Relaxed structures: OsBi6O12

In OsBi6O12, every Bi atom was replaced by P, As or Sb. Each began in the structure of OsBi6O12, and the atoms and the lattice relaxed within its symmetry.

OsBi6O12 (R-3), relaxed in r2SCAN+D3(BJ) (VASP):
{"group": "R-3", "cell": {"a": 10.27, "c": 9.298}, "sites": [["Bi", "18f", 0.0485, 0.8031, 0.6567], ["O", "18f", 0.04, 0.8346, 0.3895], ["O", "18f", 0.0459, 0.8694, 0.8865], ["Os", "3a", 0, 0, 0]]}

OsBi6O12 (R-3), relaxed in rev-vdW-DF2 (VASP):
{"group": "R-3", "cell": {"a": 10.289, "c": 9.397}, "sites": [["Bi", "18f", 0.048, 0.7999, 0.6551], ["O", "18f", 0.0399, 0.8303, 0.3923], ["O", "18f", 0.0444, 0.8672, 0.8876], ["Os", "3a", 0, 0, 0]]}

OsBi6O12 (R-3), relaxed in optPBE-vdW (VASP):
{"group": "R-3", "cell": {"a": 10.386, "c": 9.477}, "sites": [["Bi", "18f", 0.0472, 0.8013, 0.6561], ["O", "18f", 0.0395, 0.8307, 0.3919], ["O", "18f", 0.0432, 0.8672, 0.8875], ["Os", "3a", 0, 0, 0]]}

OsP6O12 (R-3), spin-polarized, relaxed in rev-vdW-DF2 (VASP):
{"group": "R-3", "cell": {"a": 10.084, "c": 9.025}, "sites": [["O", "18f", 0.0351, 0.8741, 0.345], ["O", "18f", 0.0395, 0.8636, 0.8774], ["Os", "3a", 0, 0, 0], ["P", "18f", 0.0415, 0.8514, 0.6966]]}

OsP6O12 (R-3), spin-polarized, relaxed in optPBE-vdW (VASP):
{"group": "R-3", "cell": {"a": 10.285, "c": 9.159}, "sites": [["O", "18f", 0.0334, 0.8752, 0.3424], ["O", "18f", 0.0374, 0.8647, 0.8779], ["Os", "3a", 0, 0, 0], ["P", "18f", 0.0393, 0.8531, 0.6992]]}

OsAs6O12 (R-3), spin-polarized, relaxed in rev-vdW-DF2 (VASP):
{"group": "R-3", "cell": {"a": 10.072, "c": 9.096}, "sites": [["As", "18f", 0.0444, 0.8348, 0.6825], ["O", "18f", 0.0369, 0.8595, 0.361], ["O", "18f", 0.0431, 0.8649, 0.8821], ["Os", "3a", 0, 0, 0]]}

OsAs6O12 (R-3), spin-polarized, relaxed in optPBE-vdW (VASP):
{"group": "R-3", "cell": {"a": 10.282, "c": 9.253}, "sites": [["As", "18f", 0.0425, 0.8376, 0.686], ["O", "18f", 0.0357, 0.8613, 0.3582], ["O", "18f", 0.0406, 0.8659, 0.883], ["Os", "3a", 0, 0, 0]]}

OsSb6O12 (R-3), relaxed in rev-vdW-DF2 (VASP) (doubtful: two programs disagree under rev-vdW-DF2):
{"group": "R-3", "cell": {"a": 10.32, "c": 9.155}, "sites": [["O", "18f", 0.0397, 0.8509, 0.3764], ["O", "18f", 0.0516, 0.8731, 0.8844], ["Os", "3a", 0, 0, 0], ["Sb", "18f", 0.0497, 0.8198, 0.6678]]}

OsSb6O12 (R-3), relaxed in optPBE-vdW (VASP):
{"group": "R-3", "cell": {"a": 10.499, "c": 9.295}, "sites": [["O", "18f", 0.039, 0.8529, 0.3744], ["O", "18f", 0.0489, 0.8736, 0.8848], ["Os", "3a", 0, 0, 0], ["Sb", "18f", 0.0483, 0.8233, 0.6709]]}

OsSb6O12 (R-3), held on the lattice of OsBi6O12, relaxed in r2SCAN+D3(BJ) (VASP):
{"group": "R-3", "cell": {"a": 10.271, "c": 9.298}, "sites": [["O", "18f", 0.0394, 0.8553, 0.3711], ["O", "18f", 0.0515, 0.8742, 0.8846], ["Os", "3a", 0, 0, 0], ["Sb", "18f", 0.0495, 0.8232, 0.6744]]}

OsSb6O12 (R-3), held on the lattice of OsBi6O12, relaxed in rev-vdW-DF2 (VASP):
{"group": "R-3", "cell": {"a": 10.289, "c": 9.397}, "sites": [["O", "18f", 0.0388, 0.851, 0.3727], ["O", "18f", 0.0501, 0.8721, 0.8855], ["Os", "3a", 0, 0, 0], ["Sb", "18f", 0.0483, 0.8198, 0.6734]]}

OsSb6O12 (R-3), held on the lattice of OsBi6O12, relaxed in optPBE-vdW (VASP):
{"group": "R-3", "cell": {"a": 10.386, "c": 9.477}, "sites": [["O", "18f", 0.0383, 0.8518, 0.3715], ["O", "18f", 0.0486, 0.8719, 0.8857], ["Os", "3a", 0, 0, 0], ["Sb", "18f", 0.0476, 0.8212, 0.6748]]}
